TaHfSi (P3212)

This crystal was modelled from TaGeSi (P3212) by replacing Ge by Hf.

Method
VASP relaxed the cell in r2SCAN, with PBE PAW potentials (Si, Hf_pv, Ta_pv), a 520 eV cutoff, Gaussian smearing of 0.1 eV. That geometry also served for AM05 (ABINIT). A copy was also relaxed with PBE (GPAW) and the machine-learned potential PET-OMat-S.

Computing times, on virtual CPUs of a shared server
Method | k-points | One run
r2SCAN (VASP) | 7×7×4 | not given
r2SCAN (GPAW) | 7×7×4 | 10 min on 8 CPUs
PBE (GPAW) | 7×7×4 | 2 min on 2 CPUs
AM05 (ABINIT) | 7×7×4 | not given
MS2 (GPAW) | 7×7×4 | 4.9 min on 4 CPUs
PET-OMat-S | n/a | under 1 s on 1 CPU
One run is the wall time to compute the 9-atom cell from scratch, at fixed geometry with those k-points, plus any analysis of its bands, orbitals and charges, which differs between methods.

The density of states is a broadened average over interpolated bands, and can be 20% or more from the value at the Fermi level itself.

Properties
Formation energy (eV/atom): r2SCAN gives −0.302, PBE gives −0.290, PET-OMat-S gives −0.305
Volume per atom (Å³): r2SCAN gives 17.59, PBE gives 17.88, PET-OMat-S gives 17.78
Bulk modulus (GPa): PET-OMat-S gives 154
Density of states at E_F (states/eV per atom): r2SCAN gives 0.61, PBE gives 0.70, AM05 gives 0.68

It has no band gap in r2SCAN, and the states at the Fermi level are mainly Ta d and Hf d.

Stability
At 0 K, PET-OMat-S finds no imaginary vibration in a supercell of 72 atoms.

Structure
Trigonal, P3212 (No. 153), with a = 5.046 Å, c = 7.180 Å
Si 3b (0.5018, 0.4982, 0.167)
Hf 3b (0.1704, 0.8296, 0.167)
Ta 3b (0.3502, 0.1751, 1/2)